Relaxed structures: Fe3CdSn

Biaxial strain was applied to Fe3CdSn in the (0001) plane. Positive strain is tensile. The atoms and the rest of the lattice relaxed, so that the only stress is the imposed one.

Fe3CdSn (R3m), -1.5% biaxial strain in the (0001) plane, spin-polarized, relaxed in PBE (VASP):
{"group": "R3m", "cell": {"a": 5.218, "c": 20.066}, "sites": [["Cd", "3a", 0, 0, 0.6667], ["Cd", "3a", 0, 0, 0.9113], ["Fe", "9b", 0.0056, 0.5028, 0.1154], ["Fe", "9b", 0.1739, 0.3479, 0.2154], ["Sn", "3a", 0, 0, 0.1006], ["Sn", "3a", 0, 0, 0.329]]}

Fe3CdSn (R3m), -0.75% biaxial strain in the (0001) plane, spin-polarized, relaxed in PBE (VASP):
{"group": "R3m", "cell": {"a": 5.257, "c": 19.984}, "sites": [["Cd", "3a", 0, 0, 0.667], ["Cd", "3a", 0, 0, 0.9101], ["Fe", "9b", 0.0069, 0.5035, 0.1155], ["Fe", "9b", 0.1748, 0.3497, 0.2155], ["Sn", "3a", 0, 0, 0.1012], ["Sn", "3a", 0, 0, 0.3287]]}

Fe3CdSn (R3m), +0.75% biaxial strain in the (0001) plane, spin-polarized, relaxed in PBE (VASP):
{"group": "R3m", "cell": {"a": 5.337, "c": 19.832}, "sites": [["Cd", "3a", 0, 0, 0.6678], ["Cd", "3a", 0, 0, 0.9079], ["Fe", "9b", 0.0105, 0.5052, 0.1156], ["Fe", "9b", 0.1769, 0.3537, 0.2157], ["Sn", "3a", 0, 0, 0.1025], ["Sn", "3a", 0, 0, 0.3279]]}

Fe3CdSn (R3m), +1.5% biaxial strain in the (0001) plane, spin-polarized, relaxed in PBE (VASP):
{"group": "R3m", "cell": {"a": 5.376, "c": 19.762}, "sites": [["Cd", "3a", 0, 0, 0.6681], ["Cd", "3a", 0, 0, 0.907], ["Fe", "9b", 0.0126, 0.5063, 0.1156], ["Fe", "9b", 0.1779, 0.3557, 0.2158], ["Sn", "3a", 0, 0, 0.1031], ["Sn", "3a", 0, 0, 0.3275]]}

Fe3CdSn (R3m), +1.5% biaxial strain in the (0001) plane, other dimensions held, spin-polarized, relaxed in PBE (VASP):
{"group": "R3m", "cell": {"a": 5.376, "c": 19.904}, "sites": [["Cd", "3a", 0, 0, 0.6682], ["Cd", "3a", 0, 0, 0.9065], ["Fe", "9b", 0.0134, 0.5067, 0.1155], ["Fe", "9b", 0.1781, 0.3563, 0.2159], ["Sn", "3a", 0, 0, 0.1038], ["Sn", "3a", 0, 0, 0.3273]]}
